Relaxed structures: BiTe

In BiTe, one Bi atom in 18 (site 3 of 3) was replaced by Sn or Sb. All runs used one cell of 36 atoms, in which the atoms and the lattice relaxed.

Sn substituting for Bi (site 3 of 3) in BiTe (P-3m1), 1 in 18, spin-polarized, relaxed in PBE+D3(BJ) (Quantum ESPRESSO):
{"group": "P31m", "cell": {"a": 7.626, "c": 23.846}, "sites": [["Bi", "1a", 0, 0, 0.2933], ["Bi", "2b", "1/3", "2/3", 0.292], ["Bi", "2b", "1/3", "2/3", 0.5352], ["Bi", "3c", 0, 0.3265, 0.4672], ["Bi", "3c", 0, 0.3351, 0.7071], ["Bi", "3c", 0, 0.6669, 0.1243], ["Bi", "3c", 0, 0.6674, 0.8752], ["Sn", "1a", 0, 0, 0.5368], ["Te", "1a", 0, 0, 0.0518], ["Te", "1a", 0, 0, 0.7904], ["Te", "2b", "1/3", "2/3", 0.0519], ["Te", "2b", "1/3", "2/3", 0.7908], ["Te", "3c", 0, 0.3323, 0.2086], ["Te", "3c", 0, 0.3336, 0.9476], ["Te", "3c", 0, 0.6635, 0.3654], ["Te", "3c", 0, 0.6722, 0.6339]]}

Sb substituting for Bi (site 3 of 3) in BiTe (P-3m1), 1 in 18, relaxed in PBE+D3(BJ) (Quantum ESPRESSO):
{"group": "P31m", "cell": {"a": 7.638, "c": 23.81}, "sites": [["Bi", "1a", 0, 0, 0.2922], ["Bi", "2b", "1/3", "2/3", 0.2921], ["Bi", "2b", "1/3", "2/3", 0.5365], ["Bi", "3c", 0, 0.3282, 0.466], ["Bi", "3c", 0, 0.335, 0.7074], ["Bi", "3c", 0, 0.6667, 0.1243], ["Bi", "3c", 0, 0.6673, 0.8751], ["Sb", "1a", 0, 0, 0.5342], ["Te", "1a", 0, 0, 0.0522], ["Te", "1a", 0, 0, 0.791], ["Te", "2b", "1/3", "2/3", 0.0522], ["Te", "2b", "1/3", "2/3", 0.7911], ["Te", "3c", 0, 0.333, 0.2089], ["Te", "3c", 0, 0.3335, 0.9474], ["Te", "3c", 0, 0.6659, 0.3652], ["Te", "3c", 0, 0.6683, 0.6346]]}
